IrRh6Co7 (P3m1)

The starting structure is that of Co (P6_3/mmc), with 1/14 of the Co replaced by Ir and 3/7 of the Co replaced by Rh in one ordered arrangement.

How was it computed?
The geometry is from PBEsol (our DFT code, 420 eV cutoff) under symmetry constraints. Single-point runs followed with r2SCAN (VASP). Values from the machine-learned potential PET-OMat-S follow a separate relaxation.

Computing times, on virtual CPUs of a shared AMD EPYC server
Method | k-points | One run
PBEsol (our DFT code) | 15×15×1 | 1.9 min on 1 CPU
r2SCAN (VASP) | 15×15×1 | not given
OFR2 (VASP) | 15×15×1 | not given
HSE06 (our DFT code) | 14×14×1 | 1.8 min on 16 CPUs
HISS (our DFT code) | 14×14×1 | 94 s on 16 CPUs
PET-OMat-S | n/a | under 1 s on 1 CPU
One run is the wall time to compute the 14-atom cell from scratch, at fixed geometry with those k-points, plus any analysis of its bands, orbitals and charges, which differs between methods.

The density of states is a broadened average over interpolated bands, and can be 20% or more from the value at the Fermi level itself. Bulk IrRh6Co7 was computed with parallel spins. At its relaxed geometry under PBEsol, the lower of two antiparallel starts ends within 15 meV per magnetic atom, so the true order is left open. A review of the runs doubts the density of states from HSE06 (our DFT code), as the run may have ended in a false, metastable or unconverged electronic or spin state.

Where are the atoms?
The crystal is trigonal (P3m1). Its primitive cell in extended XYZ format, in Å:
14
Lattice="2.6186 0 0 -1.3093 2.2677 0 0 0 28.8713" pbc="T T T"
Co 0 1.512 1.02
Co 1.309 0.756 7.363
Co 0 1.512 9.264
Co 1.309 0.756 11.176
Co 1.309 0.756 15.309
Co 0 1.512 21.671
Co 1.309 0.756 28.012
Rh 1.309 0.756 3.081
Rh 0 1.512 5.311
Rh 0 1.512 13.251
Rh 1.309 0.756 19.616
Rh 1.309 0.756 23.711
Rh 0 1.512 25.949
Ir 0 1.512 17.363

What does the calculation predict?
Method | Formation energy (eV/atom) | Bulk modulus (GPa) | Density of states within 0.4 eV of E_F (states/eV per atom) | Shear modulus (GPa)
PBEsol | 0.074 | 261 | 1.26 | 127
PET-OMat-S | 0.048 | 193 | n/a | 107
r2SCAN | n/a | n/a | 1.02 | n/a

What is known of its stability?
At 0 K, PBEsol finds no imaginary vibration at the zone centre. In PBEsol it is unstable against its elements.